La11MnNi3Ge6 (Cm)

The starting structure is that of La11Ni4Ge6 (Cm), with the Ni on one of its sites replaced by Mn.

VASP relaxed the atoms and the lattice in PBE, with PBE PAW potentials (Mn_pv, Ni_pv, Ge_d, La), a 520 eV cutoff, Gaussian smearing of 0.1 eV and 6×6×2 k-points along the computed cell's own vectors. The spins are collinear and spin–orbit coupling is left out, so no moment has an orbital part. An atom's moment is the part within a sphere round it, so the atoms' moments needn't add up to the cell's. In a test, such moments on V to Ni lay typically 0.2 to 0.4 μB from measured ordered moments.

Computing times, on virtual CPUs of a shared Intel Xeon server
Method | k-points | Work | Runs | Total CPU time
PBE (VASP) | 6×6×2 | 1 cell of 21 atoms, relaxed | 5 | 37 h
A total includes any relaxation, mostly from another method's geometry, and further runs for band edges, spin states, other properties or references, whose cells and meshes can differ.

The PBE formation energy is against the pure elements, each relaxed by the same method, and has no fitted corrections. In a test on known compounds, such values lay typically 0.05 eV per atom from measured enthalpies, and over 0.18 in one case of ten. It doesn't show whether the crystal is stable against other compounds.

Net spin moment of the 21-atom cell: PBE gives 3.39 μB
Formation energy: PBE gives −0.634 eV/atom
Volume: PBE gives 26.59 Å³ per atom

In PBE the state given has parallel spins, and no gap or one of under 0.1 eV. Its spins started with sizes of 4 μB on Mn and 1.5 μB on Ni. The crystal was first relaxed from a start with parallel spins, and one other pattern of signs was then tried at that geometry. That ended with much the same moments as the first. An order that wasn't tried may lie lower. The relaxation kept the symmetry of the atoms and their starting spins. Any distortions of under 0.02 Å were then averaged out.

The crystal is monoclinic (Cm). Its 21-atom cell in extended XYZ format, in Å:
21
Lattice="0 -4.3782 0 -9.3414 2.1891 -0.0648 3.964 0 -13.6235" pbc="T T T"
Mn -2.875 -2.189 -6.194
Ni -2.4 0 -7.408
Ni 2.727 0 -13.297
Ni -8.14 -2.189 -0.379
Ge -6.755 0 -0.711
Ge -3.41 -2.189 -3.657
Ge -2.034 0 -10.037
Ge 1.344 -2.189 -12.967
Ge -6.513 0 -8.938
Ge 1.12 -2.189 -4.715
La 1.317 0 -10.709
La -1.213 0 -4.748
La -1.787 -2.189 -12.309
La -5.016 0 -11.989
La -0.596 -2.189 -8.285
La -0.389 -2.189 -1.67
La 1.923 0 -6.826
La -4.131 -2.189 -8.937
La -3.631 0 -1.371
La -4.837 0 -5.564
La -6.699 -2.189 -2.989

Spin moments in μB, in the same order of atoms:
PBE: 3.18 0.37 0.00 0.00 0.00 0.00 −0.01 0.00 0.00 0.02 0.02 −0.02 0.01 0.00 −0.01 0.01 −0.01 −0.06 0.02 −0.09 −0.01